Relaxed structures: WMoS2Se2

In WMoS2Se2, every Mo atom was replaced by Ti, Hf or Ta. Each began in the structure of WMoS2Se2, and the atoms and the lattice relaxed within its symmetry.

WHfS2Se2 (P-6m2), held on the lattice of WMoS2Se2, relaxed in PBE+D3(BJ) (GPAW):
{"group": "P-6m2", "cell": {"a": 3.209, "c": 12.444}, "sites": [["Hf", "1a", 0, 0, 0], ["S", "2g", 0, 0, 0.3753], ["Se", "2h", "1/3", "2/3", 0.148], ["W", "1d", "1/3", "2/3", 0.5]]}
